Relaxed structures: LiMgBO3

In LiMgBO3, every Li atom was replaced by Na, K or Ag. Each began in the structure of LiMgBO3, and the atoms and the lattice relaxed within its symmetry.

LiMgBO3 (P-1), relaxed in LDA (SIESTA):
{"group": "P-1", "cell": {"a": 5.053, "b": 5.119, "c": 5.617, "alpha": 90.91, "beta": 114.92, "gamma": 119.56}, "sites": [["B", "2i", 0.3197, 0.0842, 0.2452], ["Li", "2i", 0.0393, 0.6105, 0.8039], ["Mg", "2i", 0.3392, 0.2426, 0.7483], ["O", "2i", 0.1225, 0.1336, 0.3311], ["O", "2i", 0.2712, 0.7948, 0.2091], ["O", "2i", 0.4537, 0.6769, 0.8208]]}

NaMgBO3 (P-1), relaxed in PBEsol (our DFT code):
{"group": "P-1", "cell": {"a": 5.434, "b": 5.472, "c": 5.733, "alpha": 64.64, "beta": 62.6, "gamma": 60.56}, "sites": [["B", "2i", 0.0929, 0.2352, 0.7576], ["Mg", "2i", 0.2236, 0.1146, 0.2346], ["Na", "2i", 0.4343, 0.5953, 0.7352], ["O", "2i", 0.0779, 0.051, 0.6606], ["O", "2i", 0.1478, 0.5211, 0.1827], ["O", "2i", 0.358, 0.1683, 0.798]]}

NaMgBO3 (P-1), relaxed in LDA (SIESTA):
{"group": "P-1", "cell": {"a": 5.385, "b": 5.446, "c": 5.609, "alpha": 89.65, "beta": 62.56, "gamma": 60.49}, "sites": [["B", "2i", 0.3287, 0.7622, 0.7566], ["Mg", "2i", 0.3416, 0.881, 0.2292], ["Na", "2i", 0.0396, 0.3995, 0.7246], ["O", "2i", 0.1283, 0.9474, 0.6611], ["O", "2i", 0.3222, 0.5236, 0.8245], ["O", "2i", 0.461, 0.1771, 0.2112]]}

KMgBO3 (C2/c), relaxed in PBEsol (our DFT code):
{"group": "C2/c", "cell": {"a": 5.378, "b": 9.615, "c": 5.781, "beta": 111.33}, "sites": [["B", "4e", 0, 0.0933, 0.75], ["K", "4e", 0, 0.2347, 0.25], ["Mg", "4e", 0, 0.438, 0.75], ["O", "4e", 0, 0.2358, 0.75], ["O", "8f", 0.2359, 0.0216, 0.8808]]}

KMgBO3 (C2/c), relaxed in LDA (SIESTA):
{"group": "C2/c", "cell": {"a": 5.346, "b": 9.377, "c": 5.674, "beta": 111.58}, "sites": [["B", "4e", 0, 0.0827, 0.75], ["K", "4e", 0, 0.2447, 0.25], ["Mg", "4e", 0, 0.4343, 0.75], ["O", "4e", 0, 0.2287, 0.75], ["O", "8f", 0.2341, 0.0088, 0.8925]]}

AgMgBO3 (P-1), relaxed in PBEsol (our DFT code):
{"group": "P-1", "cell": {"a": 5.384, "b": 5.411, "c": 5.913, "alpha": 62.95, "beta": 85.5, "gamma": 60.59}, "sites": [["Ag", "2i", 0.4455, 0.8212, 0.7361], ["B", "2i", 0.2179, 0.8616, 0.2436], ["Mg", "2i", 0.1117, 0.4676, 0.7545], ["O", "2i", 0.0236, 0.7607, 0.3514], ["O", "2i", 0.1419, 0.1803, 0.1558], ["O", "2i", 0.4783, 0.651, 0.2124]]}

AgMgBO3 (P-1), relaxed in LDA (SIESTA):
{"group": "P-1", "cell": {"a": 5.329, "b": 5.375, "c": 5.82, "alpha": 63.12, "beta": 86.25, "gamma": 60.77}, "sites": [["Ag", "2i", 0.4445, 0.8198, 0.7339], ["B", "2i", 0.2166, 0.8628, 0.2447], ["Mg", "2i", 0.1132, 0.4647, 0.756], ["O", "2i", 0.0203, 0.7632, 0.3535], ["O", "2i", 0.1415, 0.1825, 0.1559], ["O", "2i", 0.4761, 0.6516, 0.2105]]}
